Crystal record: La2TaNb3Rh4 (C222)

This crystal was modelled from LaTa2Ir2 (I4/mmm) by replacing 75% of the Ta by Nb in an ordered pattern, then replacing Ir by Rh.

Method
The DFT code relaxed the cell in r2SCAN, with the DFT code's soft PAW datasets, plane waves to 500 eV, Gaussian smearing of 0.1 eV. A copy was also relaxed with the hybrid HSEsol+SOC, PBEsol and the machine-learned potential PET-OMat-S.

Computing times, on virtual CPUs of a shared AMD EPYC server
Method | k-points | One run
r2SCAN | 6×6×5 | 95 s on 1 CPU
PBEsol | 6×6×5 | 66 s on 1 CPU
r2SCAN (second run) | 6×6×5 | 61 s on 1 CPU
HSEsol+SOC | 6×6×5 | 5.4 min on 16 CPUs
PET-OMat-S | n/a | under 1 s on 1 CPU
One run is the wall time to compute the 10-atom cell from scratch, at fixed geometry with those k-points, plus any analysis of its bands, orbitals and charges, which differs between methods.

HSEsol+SOC tends to make a metal's bands too wide and its moments too large, so a GGA is often nearer to measurement. HSEsol is HSE06's screened hybrid on PBEsol in place of PBE. The density of states is a broadened average over interpolated bands, and can be 20% or more from the value at the Fermi level itself.

Structure
{"space_group": "C222 (No. 21)", "abc_angstrom": [6.353, 10.496, 6.324], "angles": [90, 90, 90], "sites": [["La", "4k", 0.25, 0.75, 0.2492], ["Nb", "2d", 0, 0, 0.5], ["Nb", "2b", 0, 0.5, 0], ["Nb", "2c", 0, 0.5, 0.5], ["Ta", "2a", 0, 0, 0], ["Rh", "8l", 0.2497, 0.1188, 0.2496]]}

Stability
At 0 K, r2SCAN finds no imaginary vibration at the zone centre.

Properties
Formation energy (eV/atom): r2SCAN gives −0.414, PBEsol gives −0.325, PET-OMat-S gives −0.356
Volume per atom (Å³): r2SCAN gives 21.09, HSEsol+SOC gives 20.37, PBEsol gives 20.48, PET-OMat-S gives 21.42
Bulk modulus (GPa): PBEsol gives 139, PET-OMat-S gives 117
Density of states at E_F (states/eV per atom): r2SCAN gives 0.61, HSEsol+SOC gives 0.50, PBEsol gives 0.64
Shear modulus (GPa): PBEsol gives 47, PET-OMat-S gives 40
Debye temperature from elasticity (K): PBEsol gives 273, PET-OMat-S gives 257
Highest phonon at Γ (cm⁻¹): r2SCAN gives 262, PBEsol gives 267, PET-OMat-S gives 249

It has no band gap in r2SCAN. It has none in HSEsol+SOC either.